Relaxed structures: Cu5Ge

In Cu5Ge, every Cu atom was replaced by Pd, Ag or Au. Each began in the structure of Cu5Ge, and the atoms and the lattice relaxed within its symmetry.

Cu5Ge (C2/m), relaxed in PBEsol (our DFT code):
{"group": "C2/m", "cell": {"a": 8.05, "b": 3.645, "c": 5.127, "beta": 108.55}, "sites": [["Cu", "2a", 0, 0, 0], ["Cu", "4i", 0.1643, 0.5, 0.8369], ["Cu", "4i", 0.1698, 0.5, 0.329], ["Ge", "2c", 0, 0, 0.5]]}

Cu5Ge (C2/m), relaxed in BEEF-vdW (VASP):
{"group": "C2/m", "cell": {"a": 8.26, "b": 3.767, "c": 5.248, "beta": 109.05}, "sites": [["Cu", "2a", 0, 0, 0], ["Cu", "4i", 0.1639, 0.5, 0.8367], ["Cu", "4i", 0.17, 0.5, 0.329], ["Ge", "2c", 0, 0, 0.5]]}

Cu5Ge (C2/m), relaxed in r2SCAN+SOC (our DFT code):
{"group": "C2/m", "cell": {"a": 8.065, "b": 3.667, "c": 5.146, "beta": 108.48}, "sites": [["Cu", "2a", 0, 0, 0], ["Cu", "4i", 0.1637, 0.5, 0.8369], ["Cu", "4i", 0.1702, 0.5, 0.3289], ["Ge", "2c", 0, 0, 0.5]]}

Cu5Ge (C2/m), relaxed in HISS (our DFT code):
{"group": "C2/m", "cell": {"a": 8.203, "b": 3.777, "c": 5.158, "beta": 111.72}, "sites": [["Cu", "2a", 0, 0, 0], ["Cu", "4i", 0.16, 0.5, 0.8325], ["Cu", "4i", 0.1724, 0.5, 0.3311], ["Ge", "2c", 0, 0, 0.5]]}

Cu5Ge (C2/m), relaxed in HSE06 (our DFT code):
{"group": "C2/m", "cell": {"a": 8.219, "b": 3.776, "c": 5.177, "beta": 111.34}, "sites": [["Cu", "2a", 0, 0, 0], ["Cu", "4i", 0.1612, 0.5, 0.8336], ["Cu", "4i", 0.1717, 0.5, 0.3302], ["Ge", "2c", 0, 0, 0.5]]}

Cu5Ge (C2/m), relaxed in BLYP (SIESTA):
{"group": "C2/m", "cell": {"a": 8.237, "b": 3.785, "c": 5.3, "beta": 107.24}, "sites": [["Cu", "2a", 0, 0, 0], ["Cu", "4i", 0.1674, 0.5, 0.8426], ["Cu", "4i", 0.1691, 0.5, 0.3263], ["Ge", "2c", 0, 0, 0.5]]}

Pd5Ge (C2/m), relaxed in r2SCAN (our DFT code):
{"group": "C2/m", "cell": {"a": 9.028, "b": 4.264, "c": 5.396, "beta": 120.44}, "sites": [["Ge", "2c", 0, 0, 0.5], ["Pd", "2a", 0, 0, 0], ["Pd", "4i", 0.1425, 0.5, 0.7912], ["Pd", "4i", 0.1914, 0.5, 0.3243]]}

Pd5Ge (C2/m), relaxed in BEEF-vdW (VASP):
{"group": "C2/m", "cell": {"a": 9.198, "b": 4.346, "c": 5.489, "beta": 120.84}, "sites": [["Ge", "2c", 0, 0, 0.5], ["Pd", "2a", 0, 0, 0], ["Pd", "4i", 0.1433, 0.5, 0.7925], ["Pd", "4i", 0.1909, 0.5, 0.3253]]}

Pd5Ge (C2/m), relaxed in r2SCAN+SOC (our DFT code):
{"group": "C2/m", "cell": {"a": 9.027, "b": 4.264, "c": 5.396, "beta": 120.42}, "sites": [["Ge", "2c", 0, 0, 0.5], ["Pd", "2a", 0, 0, 0], ["Pd", "4i", 0.1426, 0.5, 0.7914], ["Pd", "4i", 0.1913, 0.5, 0.3243]]}

Pd5Ge (C2/m), relaxed in HISS (our DFT code):
{"group": "C2/m", "cell": {"a": 8.987, "b": 4.296, "c": 5.379, "beta": 120.79}, "sites": [["Ge", "2c", 0, 0, 0.5], ["Pd", "2a", 0, 0, 0], ["Pd", "4i", 0.1403, 0.5, 0.7898], ["Pd", "4i", 0.1958, 0.5, 0.3284]]}

Pd5Ge (C2/m), relaxed in HSE06 (our DFT code):
{"group": "C2/m", "cell": {"a": 8.987, "b": 4.284, "c": 5.381, "beta": 120.28}, "sites": [["Ge", "2c", 0, 0, 0.5], ["Pd", "2a", 0, 0, 0], ["Pd", "4i", 0.1412, 0.5, 0.7905], ["Pd", "4i", 0.1939, 0.5, 0.3267]]}

Pd5Ge (C2/m), relaxed in BLYP (SIESTA):
{"group": "C2/m", "cell": {"a": 9.386, "b": 4.444, "c": 5.578, "beta": 121.87}, "sites": [["Ge", "2c", 0, 0, 0.5], ["Pd", "2a", 0, 0, 0], ["Pd", "4i", 0.1435, 0.5, 0.793], ["Pd", "4i", 0.1911, 0.5, 0.3242]]}

Ag5Ge (C2/m), relaxed in PBEsol (our DFT code):
{"group": "C2/m", "cell": {"a": 9.117, "b": 4.167, "c": 5.706, "beta": 112.1}, "sites": [["Ag", "2a", 0, 0, 0], ["Ag", "4i", 0.1594, 0.5, 0.8259], ["Ag", "4i", 0.175, 0.5, 0.3297], ["Ge", "2c", 0, 0, 0.5]]}

Ag5Ge (C2/m), relaxed in BEEF-vdW (VASP):
{"group": "C2/m", "cell": {"a": 9.391, "b": 4.265, "c": 5.93, "beta": 109.98}, "sites": [["Ag", "2a", 0, 0, 0], ["Ag", "4i", 0.1624, 0.5, 0.8311], ["Ag", "4i", 0.1709, 0.5, 0.3324], ["Ge", "2c", 0, 0, 0.5]]}

Ag5Ge (C2/m), relaxed in r2SCAN+SOC (our DFT code):
{"group": "C2/m", "cell": {"a": 9.201, "b": 4.223, "c": 5.77, "beta": 112.02}, "sites": [["Ag", "2a", 0, 0, 0], ["Ag", "4i", 0.1583, 0.5, 0.826], ["Ag", "4i", 0.1757, 0.5, 0.3297], ["Ge", "2c", 0, 0, 0.5]]}

Ag5Ge (C2/m), relaxed in HISS (our DFT code):
{"group": "C2/m", "cell": {"a": 9.281, "b": 4.276, "c": 5.817, "beta": 113.61}, "sites": [["Ag", "2a", 0, 0, 0], ["Ag", "4i", 0.1552, 0.5, 0.8219], ["Ag", "4i", 0.1785, 0.5, 0.3298], ["Ge", "2c", 0, 0, 0.5]]}

Ag5Ge (C2/m), relaxed in HSE06 (our DFT code):
{"group": "C2/m", "cell": {"a": 9.301, "b": 4.273, "c": 5.824, "beta": 113.65}, "sites": [["Ag", "2a", 0, 0, 0], ["Ag", "4i", 0.1562, 0.5, 0.8224], ["Ag", "4i", 0.1778, 0.5, 0.3293], ["Ge", "2c", 0, 0, 0.5]]}

Ag5Ge (C2/m), relaxed in BLYP (SIESTA):
{"group": "C2/m", "cell": {"a": 9.41, "b": 4.263, "c": 6.006, "beta": 108.43}, "sites": [["Ag", "2a", 0, 0, 0], ["Ag", "4i", 0.1668, 0.5, 0.8369], ["Ag", "4i", 0.1678, 0.5, 0.3323], ["Ge", "2c", 0, 0, 0.5]]}

Au5Ge (C2/m), relaxed in PBEsol (our DFT code):
{"group": "C2/m", "cell": {"a": 9.283, "b": 4.019, "c": 5.85, "beta": 109.34}, "sites": [["Au", "2a", 0, 0, 0], ["Au", "4i", 0.1636, 0.5, 0.8304], ["Au", "4i", 0.1683, 0.5, 0.3325], ["Ge", "2c", 0, 0, 0.5]]}

Au5Ge (C2/m), relaxed in BEEF-vdW (VASP) (doubtful: it relaxed to a cell whose proportions differ from the given one's by over 8%):
{"group": "C2/m", "cell": {"a": 9.259, "b": 4.252, "c": 5.983, "beta": 106.38}, "sites": [["Au", "2a", 0, 0, 0], ["Au", "4i", 0.1659, 0.5, 0.8357], ["Au", "4i", 0.1673, 0.5, 0.3362], ["Ge", "2c", 0, 0, 0.5]]}

Au5Ge (C2/m), relaxed in HISS (our DFT code) (doubtful: it relaxed to a cell whose proportions differ from the given one's by over 8%):
{"group": "C2/m", "cell": {"a": 9.353, "b": 4.316, "c": 5.855, "beta": 117.06}, "sites": [["Au", "2a", 0, 0, 0], ["Au", "4i", 0.148, 0.5, 0.8073], ["Au", "4i", 0.1877, 0.5, 0.3227], ["Ge", "2c", 0, 0, 0.5]]}

Au5Ge (C2/m), relaxed in HSE06 (our DFT code) (doubtful: it relaxed to a cell whose proportions differ from the given one's by over 8%):
{"group": "C2/m", "cell": {"a": 9.365, "b": 4.306, "c": 5.861, "beta": 116.41}, "sites": [["Au", "2a", 0, 0, 0], ["Au", "4i", 0.151, 0.5, 0.8103], ["Au", "4i", 0.1849, 0.5, 0.323], ["Ge", "2c", 0, 0, 0.5]]}

Au5Ge (C2/m), relaxed in BLYP (SIESTA) (doubtful: it relaxed to a cell whose proportions differ from the given one's by over 8%):
{"group": "C2/m", "cell": {"a": 9.267, "b": 4.304, "c": 6.019, "beta": 105.34}, "sites": [["Au", "2a", 0, 0, 0], ["Au", "4i", 0.1646, 0.5, 0.3371], ["Au", "4i", 0.169, 0.5, 0.8388], ["Ge", "2c", 0, 0, 0.5]]}

Pd5Ge (C2/m), held on the lattice of Cu5Ge, relaxed in r2SCAN (our DFT code):
{"group": "C2/m", "cell": {"a": 8.065, "b": 3.668, "c": 5.145, "beta": 108.47}, "sites": [["Ge", "2c", 0, 0, 0.5], ["Pd", "2a", 0, 0, 0], ["Pd", "4i", 0.1622, 0.5, 0.8259], ["Pd", "4i", 0.1689, 0.5, 0.3346]]}

Pd5Ge (C2/m), held on the lattice of Cu5Ge, relaxed in PBEsol (our DFT code):
{"group": "C2/m", "cell": {"a": 8.049, "b": 3.645, "c": 5.127, "beta": 108.53}, "sites": [["Ge", "2c", 0, 0, 0.5], ["Pd", "2a", 0, 0, 0], ["Pd", "4i", 0.1625, 0.5, 0.8264], ["Pd", "4i", 0.1685, 0.5, 0.3344]]}

Pd5Ge (C2/m), held on the lattice of Cu5Ge, relaxed in BEEF-vdW (VASP):
{"group": "C2/m", "cell": {"a": 8.26, "b": 3.767, "c": 5.248, "beta": 109.04}, "sites": [["Ge", "2c", 0, 0, 0.5], ["Pd", "2a", 0, 0, 0], ["Pd", "4i", 0.1606, 0.5, 0.8241], ["Pd", "4i", 0.1707, 0.5, 0.3335]]}

Pd5Ge (C2/m), held on the lattice of Cu5Ge, relaxed in r2SCAN+SOC (our DFT code):
{"group": "C2/m", "cell": {"a": 8.065, "b": 3.667, "c": 5.146, "beta": 108.48}, "sites": [["Ge", "2c", 0, 0, 0.5], ["Pd", "2a", 0, 0, 0], ["Pd", "4i", 0.1622, 0.5, 0.826], ["Pd", "4i", 0.1689, 0.5, 0.3347]]}

Pd5Ge (C2/m), held on the lattice of Cu5Ge, relaxed in HISS (our DFT code):
{"group": "C2/m", "cell": {"a": 8.201, "b": 3.777, "c": 5.158, "beta": 111.7}, "sites": [["Ge", "2c", 0, 0, 0.5], ["Pd", "2a", 0, 0, 0], ["Pd", "4i", 0.1534, 0.5, 0.8125], ["Pd", "4i", 0.1789, 0.5, 0.329]]}

Pd5Ge (C2/m), held on the lattice of Cu5Ge, relaxed in HSE06 (our DFT code):
{"group": "C2/m", "cell": {"a": 8.218, "b": 3.776, "c": 5.177, "beta": 111.32}, "sites": [["Ge", "2c", 0, 0, 0.5], ["Pd", "2a", 0, 0, 0], ["Pd", "4i", 0.1551, 0.5, 0.8154], ["Pd", "4i", 0.1772, 0.5, 0.3296]]}

Pd5Ge (C2/m), held on the lattice of Cu5Ge, relaxed in BLYP (SIESTA):
{"group": "C2/m", "cell": {"a": 8.242, "b": 3.782, "c": 5.302, "beta": 107.31}, "sites": [["Ge", "2c", 0, 0, 0.5], ["Pd", "2a", 0, 0, 0], ["Pd", "4i", 0.1635, 0.5, 0.8289], ["Pd", "4i", 0.1677, 0.5, 0.3359]]}
